Relaxed structures: HfV3Ga2N2

One point defect at a time was put into HfV3Ga2N2: Ga vacancy (next to 6 Ga, 3 Hf and 3 V); V-on-Hf antisite. The perfect cell has 32 atoms. Its lattice was held, and the atoms relaxed.

A neutral Ga vacancy (next to 6 Ga, 3 Hf and 3 V) in HfV3Ga2N2 (P3m1), 32-atom cell, relaxed in r2SCAN:
{"group": "P3m1", "cell": {"a": 5.989, "c": 12.913}, "sites": [["Ga", "1b", "1/3", "2/3", 0.6566], ["Ga", "3d", 0.3315, 0.1658, 0.6562], ["Ga", "3d", 0.5028, 0.0056, 0.1786], ["Hf", "1b", "1/3", "2/3", 0.002], ["Hf", "3d", 0.3302, 0.1651, 0.0013], ["N", "1c", "2/3", "1/3", 0.4129], ["N", "1c", "2/3", "1/3", 0.8989], ["N", "3d", 0.1679, 0.3358, 0.8956], ["N", "3d", 0.1684, 0.3368, 0.4155], ["V", "1a", 0, 0, 0.4951], ["V", "1a", 0, 0, 0.8166], ["V", "1b", "1/3", "2/3", 0.3332], ["V", "3d", 0.3346, 0.1673, 0.3395], ["V", "3d", 0.5001, 0.0003, 0.4961], ["V", "3d", 0.5003, 0.0006, 0.8158]]}

A neutral Ga vacancy (next to 6 Ga, 3 Hf and 3 V) in HfV3Ga2N2 (P3m1), 32-atom cell, relaxed in PBEsol:
{"group": "P3m1", "cell": {"a": 5.957, "c": 12.851}, "sites": [["Ga", "1b", "1/3", "2/3", 0.6568], ["Ga", "3d", 0.332, 0.166, 0.6562], ["Ga", "3d", 0.501, 0.0021, 0.1784], ["Hf", "1b", "1/3", "2/3", 0.0006], ["Hf", "3d", 0.3312, 0.1656, 0.0009], ["N", "1c", "2/3", "1/3", 0.4139], ["N", "1c", "2/3", "1/3", 0.8984], ["N", "3d", 0.1675, 0.335, 0.8957], ["N", "3d", 0.1676, 0.3351, 0.4153], ["V", "1a", 0, 0, 0.4947], ["V", "1a", 0, 0, 0.8172], ["V", "1b", "1/3", "2/3", 0.3349], ["V", "3d", 0.0003, 0.5001, 0.496], ["V", "3d", 0.3359, 0.168, 0.3393], ["V", "3d", 0.5003, 0.0006, 0.8164]]}

A neutral V-on-Hf antisite in HfV3Ga2N2 (P3m1), 32-atom cell, relaxed in r2SCAN:
{"group": "P3m1", "cell": {"a": 5.989, "c": 12.913}, "sites": [["Ga", "1a", 0, 0, 0.6572], ["Ga", "1c", "2/3", "1/3", 0.1781], ["Ga", "3d", 0.0004, 0.5002, 0.6577], ["Ga", "3d", 0.1571, 0.3142, 0.1744], ["Hf", "3d", 0.0005, 0.5003, 0.0021], ["N", "1b", "1/3", "2/3", 0.4152], ["N", "1b", "1/3", "2/3", 0.8973], ["N", "3d", 0.3311, 0.1655, 0.9001], ["N", "3d", 0.3355, 0.1677, 0.416], ["V", "1a", 0, 0, 0.3401], ["V", "1a", 0, 0, 0.9888], ["V", "1c", "2/3", "1/3", 0.4956], ["V", "1c", "2/3", "1/3", 0.8176], ["V", "3d", 0.1648, 0.3296, 0.819], ["V", "3d", 0.1669, 0.3339, 0.4955], ["V", "3d", 0.5004, 0.0009, 0.335]]}

A neutral V-on-Hf antisite in HfV3Ga2N2 (P3m1), 32-atom cell, relaxed in PBEsol:
{"group": "P3m1", "cell": {"a": 5.957, "c": 12.851}, "sites": [["Ga", "1a", 0, 0, 0.1781], ["Ga", "1b", "1/3", "2/3", 0.6573], ["Ga", "3d", 0.0178, 0.5089, 0.1745], ["Ga", "3d", 0.3332, 0.1666, 0.6578], ["Hf", "3d", 0.3338, 0.1669, 0.0017], ["N", "1c", "2/3", "1/3", 0.4154], ["N", "1c", "2/3", "1/3", 0.8969], ["N", "3d", 0.1659, 0.3317, 0.4161], ["N", "3d", 0.1681, 0.3363, 0.8998], ["V", "1a", 0, 0, 0.4953], ["V", "1a", 0, 0, 0.8185], ["V", "1b", "1/3", "2/3", 0.34], ["V", "1b", "1/3", "2/3", 0.9867], ["V", "3d", 0.003, 0.5015, 0.8194], ["V", "3d", 0.3325, 0.1662, 0.3357], ["V", "3d", 0.5004, 0.0007, 0.4954]]}
